Ba3Ag2Sb4 (C2/m)

The starting structure is a calculated one from the Alexandria database (agm005608186).

Method
r2SCAN: meta-GGA DFT (our DFT code), gave the structure
PBEsol: plane-wave DFT (our DFT code), relaxed for itself
PET-MAD-S 1.6: machine-learned potential, relaxed for itself

Computing times, on virtual CPUs of a shared AMD EPYC server
Method | k-points | One run
r2SCAN (our DFT code) | 5×5×3 | 97 s on 1 CPU
r2SCAN (VASP) | 5×5×3 | not given
PBEsol (our DFT code) | 5×5×3 | 50 s on 1 CPU
r2SCAN+D3(BJ)+SOC (our DFT code) | 5×5×3 | 82 s on 4 CPUs
HSE06 (our DFT code) | 3×3×2 | 87 s on 1 CPU
HISS+SOC (our DFT code) | 3×3×2 | 2.2 min on 4 CPUs
PET-MAD-S 1.6 | n/a | under 1 s on 1 CPU
One run is the wall time to compute the 9-atom cell from scratch, at fixed geometry with those k-points, plus any analysis of its bands, orbitals and charges, which differs between methods. Semilocal runs correct the energies, forces and stresses of HSE06 (our DFT code) and HISS+SOC (our DFT code) for a coarse k-mesh, and a single run's time leaves them out.

Structure
The crystal is monoclinic (C2/m). Its primitive cell in POSCAR format:
Ba3Ag2Sb4
1.0
-1.2985 -2.5067 -6.2432
-1.2985 2.5067 -6.2432
9.6365 0 0.0188
Ag Sb Ba
2 4 3
Direct
0.3777 0.3777 0.7173
0.6223 0.6223 0.2827
0.0723 0.0723 0.378
0.9277 0.9277 0.622
0.2858 0.2858 0.9502
0.7142 0.7142 0.0498
0 0 0
0.3472 0.3472 0.3322
0.6528 0.6528 0.6678

Properties
Formation energy (eV/atom): r2SCAN gives −0.851, PBEsol gives −0.729, PET-MAD-S 1.6 gives −0.866
Volume per atom (Å³): r2SCAN gives 33.50, PBEsol gives 31.77, PET-MAD-S 1.6 gives 33.37
Bulk modulus (GPa): PBEsol gives 40, PET-MAD-S 1.6 gives 39
Shear modulus (GPa): PBEsol gives 20, PET-MAD-S 1.6 gives 18
Debye temperature from elasticity (K): PBEsol gives 185, PET-MAD-S 1.6 gives 175
Highest TO phonon at Γ (cm⁻¹): PBEsol gives 160, PET-MAD-S 1.6 gives 152

It has no band gap in r2SCAN. It has none in HSE06 or HISS+SOC either.

Stability
At 0 K, PBEsol finds no imaginary vibration at the zone centre.